Relaxed structures: CaIn2SnTe4

In CaIn2SnTe4, one In atom in 8 (site 2 of 2) was replaced by Mg, Cd or Pb. All runs used one cell of 32 atoms, in which the atoms and the lattice relaxed.

CaIn2SnTe4 (P2/m), relaxed in BEEF-vdW (VASP):
{"group": "P2/m", "cell": {"a": 7.895, "b": 4.514, "c": 7.963, "beta": 108.93}, "sites": [["Ca", "1a", 0, 0, 0], ["In", "1f", 0, 0.5, 0.5], ["In", "1g", 0.5, 0, 0.5], ["Sn", "1e", 0.5, 0.5, 0], ["Te", "2m", 0.2468, 0, 0.7509], ["Te", "2n", 0.2462, 0.5, 0.2471]]}

CaIn2SnTe4 (P2/m), relaxed in HSE06 (our DFT code):
{"group": "P2/m", "cell": {"a": 7.712, "b": 4.398, "c": 7.824, "beta": 108.84}, "sites": [["Ca", "1a", 0, 0, 0], ["In", "1f", 0, 0.5, 0.5], ["In", "1g", 0.5, 0, 0.5], ["Sn", "1e", 0.5, 0.5, 0], ["Te", "2m", 0.2467, 0, 0.7466], ["Te", "2n", 0.2503, 0.5, 0.253]]}

CaIn2SnTe4 (P2/m), relaxed in rev-vdW-DF2 (CP2K):
{"group": "P2/m", "cell": {"a": 7.79, "b": 4.455, "c": 7.863, "beta": 108.93}, "sites": [["Ca", "1a", 0, 0, 0], ["In", "1f", 0, 0.5, 0.5], ["In", "1g", 0.5, 0, 0.5], ["Sn", "1e", 0.5, 0.5, 0], ["Te", "2m", 0.2432, 0, 0.7466], ["Te", "2n", 0.2446, 0.5, 0.2498]]}

Mg substituting for In (site 2 of 2) in CaIn2SnTe4 (P2/m), 1 in 8, relaxed in r2SCAN (our DFT code):
{"group": "C2/m", "cell": {"a": 15.41, "b": 17.685, "c": 8.986, "beta": 125.04}, "sites": [["Ca", "2a", 0, 0, 0], ["Ca", "2b", 0, 0.5, 0], ["Ca", "4g", 0, 0.2428, 0], ["In", "2d", 0, 0.5, 0.5], ["In", "4h", 0, 0.2521, 0.5], ["In", "8j", 0.2487, 0.3755, 0.4996], ["Mg", "2c", 0, 0, 0.5], ["Sn", "8j", 0.2479, 0.3746, 0.9985], ["Te", "4i", 0.2434, 0, 0.7409], ["Te", "4i", 0.2471, 0, 0.2504], ["Te", "8j", 0.0002, 0.372, 0.2449], ["Te", "8j", 0.0028, 0.1214, 0.2656], ["Te", "8j", 0.2486, 0.2496, 0.7458]]}

Mg substituting for In (site 2 of 2) in CaIn2SnTe4 (P2/m), 1 in 8, relaxed in PBEsol (our DFT code):
{"group": "C2/m", "cell": {"a": 15.228, "b": 17.449, "c": 8.892, "beta": 125.06}, "sites": [["Ca", "2a", 0, 0, 0], ["Ca", "2b", 0, 0.5, 0], ["Ca", "4g", 0, 0.2425, 0], ["In", "2d", 0, 0.5, 0.5], ["In", "4h", 0, 0.2523, 0.5], ["In", "8j", 0.2484, 0.3753, 0.4991], ["Mg", "2c", 0, 0, 0.5], ["Sn", "8j", 0.2488, 0.3747, 0.9991], ["Te", "4i", 0.2434, 0, 0.7408], ["Te", "4i", 0.2475, 0, 0.2508], ["Te", "8j", 0.0004, 0.3723, 0.2455], ["Te", "8j", 0.0027, 0.1215, 0.2655], ["Te", "8j", 0.2488, 0.2494, 0.7458]]}

Mg substituting for In (site 2 of 2) in CaIn2SnTe4 (P2/m), 1 in 8, relaxed in BEEF-vdW (VASP):
{"group": "C2/m", "cell": {"a": 15.717, "b": 18.05, "c": 9.141, "beta": 125.1}, "sites": [["Ca", "2a", 0, 0, 0], ["Ca", "2b", 0, 0.5, 0], ["Ca", "4g", 0, 0.2411, 0], ["In", "2d", 0, 0.5, 0.5], ["In", "4h", 0, 0.2525, 0.5], ["In", "8j", 0.2486, 0.3755, 0.4995], ["Mg", "2c", 0, 0, 0.5], ["Sn", "8j", 0.2477, 0.3745, 0.9987], ["Te", "4i", 0.2419, 0, 0.7409], ["Te", "4i", 0.2447, 0, 0.2459], ["Te", "8j", 0.0003, 0.3716, 0.7617], ["Te", "8j", 0.0021, 0.1196, 0.2646], ["Te", "8j", 0.2487, 0.2499, 0.2502]]}

Mg substituting for In (site 2 of 2) in CaIn2SnTe4 (P2/m), 1 in 8, relaxed in HSE06 (our DFT code):
{"group": "C2/m", "cell": {"a": 15.367, "b": 17.639, "c": 8.97, "beta": 124.94}, "sites": [["Ca", "2a", 0, 0, 0], ["Ca", "2b", 0, 0.5, 0], ["Ca", "4g", 0, 0.2412, 0], ["In", "2d", 0, 0.5, 0.5], ["In", "4h", 0, 0.253, 0.5], ["In", "8j", 0.2483, 0.3758, 0.4996], ["Mg", "2c", 0, 0, 0.5], ["Sn", "8j", 0.2479, 0.3744, 0.9986], ["Te", "4i", 0.2437, 0, 0.741], ["Te", "4i", 0.2455, 0, 0.2485], ["Te", "8j", 0.0002, 0.3702, 0.757], ["Te", "8j", 0.0034, 0.1217, 0.269], ["Te", "8j", 0.2474, 0.2498, 0.7441]]}

Mg substituting for In (site 2 of 2) in CaIn2SnTe4 (P2/m), 1 in 8, relaxed in rev-vdW-DF2 (CP2K):
{"group": "C2/m", "cell": {"a": 15.52, "b": 17.836, "c": 9.041, "beta": 125.1}, "sites": [["Ca", "2a", 0, 0, 0], ["Ca", "2b", 0, 0.5, 0], ["Ca", "4g", 0, 0.2431, 0], ["In", "2d", 0, 0.5, 0.5], ["In", "4h", 0, 0.2527, 0.5], ["In", "8j", 0.2491, 0.3754, 0.4997], ["Mg", "2c", 0, 0, 0.5], ["Sn", "8j", 0.248, 0.3745, 0.998], ["Te", "4i", 0.2447, 0, 0.7402], ["Te", "4i", 0.246, 0, 0.2513], ["Te", "8j", 0.0021, 0.3727, 0.2432], ["Te", "8j", 0.0036, 0.1214, 0.2625], ["Te", "8j", 0.2491, 0.25, 0.2539]]}

Cd substituting for In (site 2 of 2) in CaIn2SnTe4 (P2/m), 1 in 8, relaxed in r2SCAN (our DFT code):
{"group": "C2/m", "cell": {"a": 15.425, "b": 17.711, "c": 9.004, "beta": 125.12}, "sites": [["Ca", "2a", 0, 0, 0], ["Ca", "2b", 0, 0.5, 0], ["Ca", "4g", 0, 0.2452, 0], ["Cd", "2c", 0, 0, 0.5], ["In", "2d", 0, 0.5, 0.5], ["In", "4h", 0, 0.2521, 0.5], ["In", "8j", 0.249, 0.3754, 0.5001], ["Sn", "8j", 0.2486, 0.3747, 0.9988], ["Te", "4i", 0.2455, 0, 0.7424], ["Te", "4i", 0.2473, 0, 0.2507], ["Te", "8j", 0.0002, 0.3727, 0.2463], ["Te", "8j", 0.0029, 0.1234, 0.2623], ["Te", "8j", 0.2483, 0.2498, 0.7462]]}

Cd substituting for In (site 2 of 2) in CaIn2SnTe4 (P2/m), 1 in 8, relaxed in PBEsol (our DFT code):
{"group": "C2/m", "cell": {"a": 15.244, "b": 17.454, "c": 8.912, "beta": 125.16}, "sites": [["Ca", "2a", 0, 0, 0], ["Ca", "2b", 0, 0.5, 0], ["Ca", "4g", 0, 0.245, 0], ["Cd", "2c", 0, 0, 0.5], ["In", "2d", 0, 0.5, 0.5], ["In", "4h", 0, 0.2521, 0.5], ["In", "8j", 0.2487, 0.3752, 0.4994], ["Sn", "8j", 0.2495, 0.375, 0.9996], ["Te", "4i", 0.2449, 0, 0.7418], ["Te", "4i", 0.2479, 0, 0.2514], ["Te", "8j", 0.0004, 0.3731, 0.2472], ["Te", "8j", 0.0027, 0.1232, 0.2627], ["Te", "8j", 0.2486, 0.2497, 0.7463]]}

Cd substituting for In (site 2 of 2) in CaIn2SnTe4 (P2/m), 1 in 8, relaxed in BEEF-vdW (VASP):
{"group": "C2/m", "cell": {"a": 15.738, "b": 18.087, "c": 9.168, "beta": 125.2}, "sites": [["Ca", "2a", 0, 0, 0], ["Ca", "2b", 0, 0.5, 0], ["Ca", "4g", 0, 0.2442, 0], ["Cd", "2c", 0, 0, 0.5], ["In", "2d", 0, 0.5, 0.5], ["In", "4h", 0, 0.2526, 0.5], ["In", "8j", 0.249, 0.3755, 0.5003], ["Sn", "8j", 0.2483, 0.3746, 0.9989], ["Te", "4i", 0.2449, 0, 0.2462], ["Te", "4i", 0.2459, 0, 0.7441], ["Te", "8j", 0.0004, 0.3722, 0.7599], ["Te", "8j", 0.0022, 0.1224, 0.2598], ["Te", "8j", 0.2494, 0.2499, 0.2498]]}

Cd substituting for In (site 2 of 2) in CaIn2SnTe4 (P2/m), 1 in 8, relaxed in HSE06 (our DFT code):
{"group": "C2/m", "cell": {"a": 15.383, "b": 17.669, "c": 8.988, "beta": 125.0}, "sites": [["Ca", "2a", 0, 0, 0], ["Ca", "2b", 0, 0.5, 0], ["Ca", "4g", 0, 0.2436, 0], ["Cd", "2c", 0, 0, 0.5], ["In", "2d", 0, 0.5, 0.5], ["In", "4h", 0, 0.2532, 0.5], ["In", "8j", 0.2486, 0.3757, 0.5001], ["Sn", "8j", 0.2483, 0.3745, 0.9986], ["Te", "4i", 0.2457, 0, 0.2486], ["Te", "4i", 0.2463, 0, 0.7428], ["Te", "8j", 0.0004, 0.3708, 0.7556], ["Te", "8j", 0.0037, 0.1238, 0.2662], ["Te", "8j", 0.2469, 0.2501, 0.7446]]}

Cd substituting for In (site 2 of 2) in CaIn2SnTe4 (P2/m), 1 in 8, relaxed in rev-vdW-DF2 (CP2K):
{"group": "C2/m", "cell": {"a": 15.546, "b": 17.852, "c": 9.056, "beta": 125.2}, "sites": [["Ca", "2a", 0, 0, 0], ["Ca", "2b", 0, 0.5, 0], ["Ca", "4g", 0, 0.245, 0], ["Cd", "2c", 0, 0, 0.5], ["In", "2d", 0, 0.5, 0.5], ["In", "4h", 0, 0.2524, 0.5], ["In", "8j", 0.249, 0.3754, 0.4998], ["Sn", "8j", 0.2487, 0.3746, 0.9987], ["Te", "4i", 0.246, 0, 0.7412], ["Te", "4i", 0.2462, 0, 0.2516], ["Te", "8j", 0.0018, 0.3732, 0.2441], ["Te", "8j", 0.0037, 0.1226, 0.2601], ["Te", "8j", 0.2493, 0.25, 0.2535]]}

Pb substituting for In (site 2 of 2) in CaIn2SnTe4 (P2/m), 1 in 8, relaxed in r2SCAN (our DFT code):
{"group": "C2/m", "cell": {"a": 15.506, "b": 17.765, "c": 9.054, "beta": 125.03}, "sites": [["Ca", "2a", 0, 0, 0], ["Ca", "2b", 0, 0.5, 0], ["Ca", "4g", 0, 0.2513, 0], ["In", "2d", 0, 0.5, 0.5], ["In", "4h", 0, 0.2509, 0.5], ["In", "8j", 0.2493, 0.3749, 0.5014], ["Pb", "2c", 0, 0, 0.5], ["Sn", "8j", 0.2482, 0.3741, 0.9975], ["Te", "4i", 0.2461, 0.5, 0.2499], ["Te", "4i", 0.2485, 0, 0.2526], ["Te", "8j", 0.0005, 0.3747, 0.7496], ["Te", "8j", 0.0028, 0.1279, 0.2505], ["Te", "8j", 0.2483, 0.2487, 0.7468]]}

Pb substituting for In (site 2 of 2) in CaIn2SnTe4 (P2/m), 1 in 8, relaxed in PBEsol (our DFT code):
{"group": "C2/m", "cell": {"a": 15.32, "b": 17.492, "c": 8.96, "beta": 125.03}, "sites": [["Ca", "2a", 0, 0, 0], ["Ca", "2b", 0, 0.5, 0], ["Ca", "4g", 0, 0.252, 0], ["In", "2d", 0, 0.5, 0.5], ["In", "4h", 0, 0.2507, 0.5], ["In", "8j", 0.2488, 0.3748, 0.5006], ["Pb", "2c", 0, 0, 0.5], ["Sn", "8j", 0.2493, 0.3743, 0.9985], ["Te", "4i", 0.2462, 0.5, 0.2496], ["Te", "4i", 0.2489, 0, 0.253], ["Te", "8j", 0.0001, 0.3752, 0.7479], ["Te", "8j", 0.0025, 0.1279, 0.2499], ["Te", "8j", 0.2486, 0.2486, 0.7464]]}

Pb substituting for In (site 2 of 2) in CaIn2SnTe4 (P2/m), 1 in 8, relaxed in BEEF-vdW (VASP):
{"group": "C2/m", "cell": {"a": 15.817, "b": 18.144, "c": 9.222, "beta": 125.12}, "sites": [["Ca", "2a", 0, 0, 0], ["Ca", "2b", 0, 0.5, 0], ["Ca", "4g", 0, 0.2497, 0], ["In", "2d", 0, 0.5, 0.5], ["In", "4h", 0, 0.2515, 0.5], ["In", "8j", 0.2494, 0.3751, 0.5021], ["Pb", "2c", 0, 0, 0.5], ["Sn", "8j", 0.2476, 0.374, 0.9972], ["Te", "4i", 0.2458, 0, 0.2477], ["Te", "4i", 0.246, 0.5, 0.2479], ["Te", "8j", 0.0009, 0.374, 0.7563], ["Te", "8j", 0.0021, 0.1265, 0.2482], ["Te", "8j", 0.2495, 0.2511, 0.2494]]}

Pb substituting for In (site 2 of 2) in CaIn2SnTe4 (P2/m), 1 in 8, relaxed in HSE06 (our DFT code):
{"group": "C2/m", "cell": {"a": 15.458, "b": 17.716, "c": 9.043, "beta": 124.97}, "sites": [["Ca", "2a", 0, 0, 0], ["Ca", "2b", 0, 0.5, 0], ["Ca", "4g", 0, 0.2499, 0], ["In", "2d", 0, 0.5, 0.5], ["In", "4h", 0, 0.2521, 0.5], ["In", "8j", 0.2488, 0.3753, 0.5018], ["Pb", "2c", 0, 0, 0.5], ["Sn", "8j", 0.2479, 0.374, 0.997], ["Te", "4i", 0.2462, 0.5, 0.2502], ["Te", "4i", 0.2463, 0, 0.25], ["Te", "8j", 0.0008, 0.3727, 0.7517], ["Te", "8j", 0.0036, 0.1285, 0.2542], ["Te", "8j", 0.2466, 0.2488, 0.7447]]}

Pb substituting for In (site 2 of 2) in CaIn2SnTe4 (P2/m), 1 in 8, relaxed in rev-vdW-DF2 (CP2K):
{"group": "C2/m", "cell": {"a": 15.634, "b": 17.914, "c": 9.108, "beta": 125.15}, "sites": [["Ca", "2a", 0, 0, 0], ["Ca", "2b", 0, 0.5, 0], ["Ca", "4g", 0, 0.2515, 0], ["In", "2d", 0, 0.5, 0.5], ["In", "4h", 0, 0.2507, 0.5], ["In", "8j", 0.2491, 0.375, 0.5011], ["Pb", "2c", 0, 0, 0.5], ["Sn", "8j", 0.2486, 0.3741, 0.9978], ["Te", "4i", 0.2449, 0.5, 0.2506], ["Te", "4i", 0.2469, 0, 0.2525], ["Te", "8j", 0.0012, 0.3749, 0.248], ["Te", "8j", 0.0038, 0.1273, 0.2476], ["Te", "8j", 0.2493, 0.2511, 0.2534]]}
